Trigonal Ca3Zn5Ru2O12 from first principles

This crystal was built from Ca4RuO6 (R-3c) by replacing 62.5% of the Ca by Zn in an ordered pattern.

The geometry is from r2SCAN (VASP, 520 eV cutoff) under symmetry constraints. Single-point runs followed with the hybrid HSE06 (VASP). Values from PBEsol (VASP) and the machine-learned potential SevenNet-l3i5 follow a separate relaxation.

Computing times, on virtual CPUs of a shared Intel Xeon server
Method | k-points | One run
r2SCAN (VASP) | 5×5×5 | not given
r2SCAN (GPAW) | 5×5×5 | 18 min on 8 CPUs
PBEsol (VASP) | 5×5×5 | not given
v2-sregTM (VASP) | 5×5×5 | not given
HSE06 (VASP) | 3×3×3 | not given
SevenNet-l3i5 | n/a | 2.4 s on 1 CPU
PBEsol+DMFT (w2dynamics) | 6×6×6 | not given
One run is the wall time to compute the 22-atom cell from scratch, at fixed geometry with those k-points, plus any analysis of its bands, orbitals and charges, which differs between methods. DMFT's k-points and times are for primitive cells, which can have fewer atoms, and one run covers its bands and all the iterations of its loop.

A machine-learned potential finds that this structure, once disturbed, distorts and gains at least 42 meV per atom. The density of states is a broadened average over interpolated bands, and can be 20% or more from the value at the Fermi level itself. Bulk Ca3Zn5Ru2O12 was computed with parallel spins. At its relaxed geometry under PBEsol, one antiparallel start ends about 30 meV per magnetic atom higher, and no other order was tried.

Trigonal, R32 (No. 155, hexagonal axes), with a = 9.120 Å, c = 10.771 Å
O 18f (0.0307, 0.1839, 0.1396), 18f (0.2035, 0.1252, 0.3622)
Zn 3a (0, 0, 0), 3b (0, 0, 1/2), 9d (0, 0.3167, 0)
Ca 9e (0, 0.6415, 1/2)
Ru 6c (0, 0, 0.2521)

At 0 K, SevenNet-l3i5 finds it unstable, with imaginary vibration at the zone centre (down to 90i cm⁻¹).

Property | r2SCAN | HSE06 | PBEsol | SevenNet-l3i5
Band gap (eV) | 0.20 | 1.69 | 0.00 | n/a
Formation energy (eV/atom) | −1.790 | n/a | −1.622 | −1.539
Spin moment per atom (μB) | 0.18 | 0.18 | 0.18 | n/a
Volume per atom (Å³) | 11.76 | n/a | 11.61 | 12.15
Density of states within 0.4 eV of E_F (states/eV per atom) | n/a | n/a | 0.32 | n/a

The r2SCAN gap is so narrow that the bands may be crossed or inverted. Dynamical mean-field theory (PBEsol+DMFT in w2dynamics; U = 4.8 eV and J = 0.62 eV on Ru d; a static U of 8 eV on O p) describes the paramagnet at 600 K. Such results depend on U and J, and a gap is typically 0.6 eV off. The paramagnet is an insulator, whose states are 66% Ru d just below the gap and 79% just above. It has a gap of about 0.7 eV and unscreened d moments of up to 1.7 μB.